TaIrCoZn (F-43m)

TaIrCoZn was derived from TaRhCoZn (F-43m) by replacing Rh by Ir.

The geometry is from PBEsol (VASP, 450 eV cutoff) under symmetry constraints. Single-point runs followed with the hybrid HSE06 (VASP). Values from the machine-learned potential PET-OMat-S follow a separate relaxation.

Computing times, on virtual CPUs of a shared Intel Xeon server
Method | k-points | One run
PBEsol (VASP) | 10×10×10 | not given
rMS-RPBEl (VASP) | 10×10×10 | not given
HSE06 (VASP) | 8×8×8 | not given
MN12-SX (VASP) | 8×8×8 | not given
RPA@PBEsol (VASP) | n/a | not given
PET-OMat-S | n/a | under 1 s on 1 CPU
PBEsol+DMFT (w2dynamics) | 18×18×18 | 4.1 min on 8 CPUs
One run is the wall time to compute the 4-atom cell from scratch, at fixed geometry with those k-points, plus any analysis of its bands, orbitals and charges, which differs between methods. HSE06 (VASP) takes its exact exchange from every second k-point along each axis. MN12-SX (VASP) takes its exact exchange from every second k-point along each axis. The RPA's time for a cell covers about twenty starts of its program, on the primitive cell and several k-meshes, which count as one run. DMFT's k-points and times are for primitive cells, which can have fewer atoms, and one run covers its bands and all the iterations of its loop.

HSE06 tends to make a metal's bands too wide and its moments too large, so a GGA is often nearer to measurement. The density of states is a broadened average over interpolated bands, and can be 20% or more from the value at the Fermi level itself. Bulk TaIrCoZn was computed with parallel spins. At its relaxed geometry under PBEsol, the lower of two antiparallel starts ends within 15 meV per magnetic atom, so the true order is left open.

{"space_group": "F-43m (No. 216)", "abc_angstrom": [6.045, 6.045, 6.045], "angles": [90, 90, 90], "sites": [["Co", "4c", 0.25, 0.25, 0.25], ["Zn", "4b", 0, 0, 0.5], ["Ir", "4d", 0.25, 0.25, 0.75], ["Ta", "4a", 0, 0, 0]]}

Formation energy (eV/atom): PBEsol gives −0.367, PET-OMat-S gives −0.383
Spin moment per atom (μB): PBEsol gives 0.24, HSE06 gives 0.25
Volume per atom (Å³): PBEsol gives 13.81, PET-OMat-S gives 14.32
Bulk modulus (GPa): PBEsol gives 245, PET-OMat-S gives 213
Density of states at E_F (states/eV per atom): PBEsol gives 0.46, HSE06 gives 0.19
Shear modulus (GPa): PBEsol gives 68, PET-OMat-S gives 69

It has no band gap in PBEsol, and the states at the Fermi level are mainly Co d and Ir d. It has none in HSE06 or MN12-SX either. All-electron LDA in the program FLEUR disagrees on the density of states at E_F, giving 0.70 states/eV per atom. Dynamical mean-field theory (PBEsol+DMFT in w2dynamics; U = 7.3 eV and J = 0.88 eV on Co d) describes the paramagnet at 600 K. Such results depend on U and J. The paramagnet is a metal whose quasiparticles are damped, so its mass enhancement is rough. It has a mass enhancement of 1.9 and no large unscreened d moment.

At 0 K, PBEsol finds no imaginary vibration at the zone centre. The RPA's numerical error is about 5 meV per atom in a crystal with a clear gap and 15 in one without (40 in a magnetic metal), or at times three times that, so it doesn't resolve smaller differences. Its formation energies count from magnetic elements whose own energies can be 0.1 to 0.2 eV per atom off. In RPA@PBEsol (VASP), at the PBEsol geometry and so with some strain energy, this crystal's formation energy from the elements is −0.377 eV/atom.